Zr3TiCo2Ni2Ge4 (Pm)

This crystal was derived from ZrCoGe (Pnma) by making a 1 + 1 superlattice of Co and Ni (010) planes, then replacing 25% of the Zr by Ti in an ordered pattern.

How was it computed?
We optimised the atoms and lattice with plane-wave r2SCAN in our DFT code, keeping the symmetry. For comparison we relaxed it with the hybrid HSE06 (our DFT code) and PBEsol (our DFT code).

Computing times, on virtual CPUs of a shared AMD EPYC server
Method | k-points | One run
r2SCAN (our DFT code) | 9×5×5 | 3.3 min on 1 CPU
r2SCAN (VASP) | 9×5×5 | not given
PBEsol (our DFT code) | 9×5×5 | 2.1 min on 1 CPU
r2SCAN+rVV10 (our DFT code) | 9×5×5 | 83 s on 2 CPUs
HSE06 (our DFT code) | 9×5×5 | 1.8 min on 12 CPUs
HISS (our DFT code) | 9×5×5 | 2.2 min on 16 CPUs
One run is the wall time to compute the 12-atom cell from scratch, at fixed geometry with those k-points, plus any analysis of its bands, orbitals and charges, which differs between methods.

The properties listed below are for a state with no moment on Co or Ni. HSE06 tends to make a metal's bands too wide and its moments too large, so a GGA is often nearer to measurement. The density of states is a broadened average over interpolated bands, and can be 20% or more from the value at the Fermi level itself.

Where are the atoms?
data_Zr3TiCo2Ni2Ge4
_symmetry_space_group_name_H-M 'Pm'
_symmetry_Int_Tables_number 6
_cell_length_a 6.49
_cell_length_b 3.844
_cell_length_c 7.218
_cell_angle_alpha 90
_cell_angle_beta 90.24
_cell_angle_gamma 90
loop_
_atom_site_label
_atom_site_fract_x
_atom_site_fract_y
_atom_site_fract_z
Ni1 0.1433 0.5 0.4356
Co1 0.8712 0 0.5634
Co2 0.3665 0 0.9341
Ni2 0.6405 0.5 0.0612
Ge1 0.2685 0.5 0.1056
Ge2 0.7213 0 0.8774
Ge3 0.2404 0 0.6176
Ge4 0.7647 0.5 0.4034
Ti1 0.5101 0.5 0.6977
Zr1 0.483 0 0.3105
Zr2 0.9789 0 0.1915
Zr3 0.0115 0.5 0.8019

What is known of its stability?
At 0 K, the machine-learned potential PET-OMat-S finds no imaginary vibration in a supercell of 48 atoms. Its r2SCAN energy of mixing from Zr2CoNiGe2 and Ti2CoNiGe2 in the Pmc21 structure is +7 meV/atom.

What does the calculation predict?
Method | Formation energy (eV/atom) | Volume per atom (Å³) | Density of states within 0.4 eV of E_F (states/eV per atom)
r2SCAN | −0.703 | 15.01 | 0.63
HSE06 | −0.671 | 14.89 | 0.42
PBEsol | −0.784 | 14.72 | 0.69

It has no band gap in r2SCAN. It has none in HSE06 or HISS either.